Relaxed structures: Al3SbAs2

Shear strain was applied to Al3SbAs2 between [11-20] and [1-100]. The strain is the decrease of the right angle between them, in hundredths of a radian. Indices refer to the conventional cell of the ordered crystal (P3m1). On the cubic axes of the simpler crystal in which Sb and As aren't told apart, [11-20] is of the type <110> and [1-100] is of the type <211>. Only the atoms relaxed in the strained cells.

Al3SbAs2 (P3m1), +2.25% shear strain between [11-20] and [1-100], relaxed in PBE (VASP):
6
Lattice="2.1261 3.6356 0 2.0448 -3.5886 0 0 0 -10.2338" pbc="T T T"
Al 0.009 0 -10.089
As 2.095 1.227 -9.312
Al 2.102 1.227 -6.823
As 2.062 -1.18 -6.049
Al 2.082 -1.18 -3.566
Sb 4.162 0.047 -2.538

Al3SbAs2 (P3m1), +4.5% shear strain between [11-20] and [1-100], relaxed in PBE (VASP):
6
Lattice="2.1667 3.659 0 2.0042 -3.5652 0 0 0 -10.2338" pbc="T T T"
Al 0.017 -0.002 -10.089
As 2.104 1.251 -9.311
Al 2.119 1.251 -6.824
As 2.04 -1.156 -6.049
Al 2.079 -1.157 -3.566
Sb 4.153 0.095 -2.538

Al3SbAs2 (P3m1), +6.75% shear strain between [11-20] and [1-100], relaxed in PBE (VASP):
6
Lattice="2.2074 3.6825 0 1.9635 -3.5417 0 0 0 -10.2338" pbc="T T T"
Al 0.026 -0.004 -10.089
As 2.114 1.274 -9.311
Al 2.136 1.273 -6.824
As 2.017 -1.132 -6.048
Al 2.076 -1.133 -3.566
Sb 4.144 0.143 -2.538
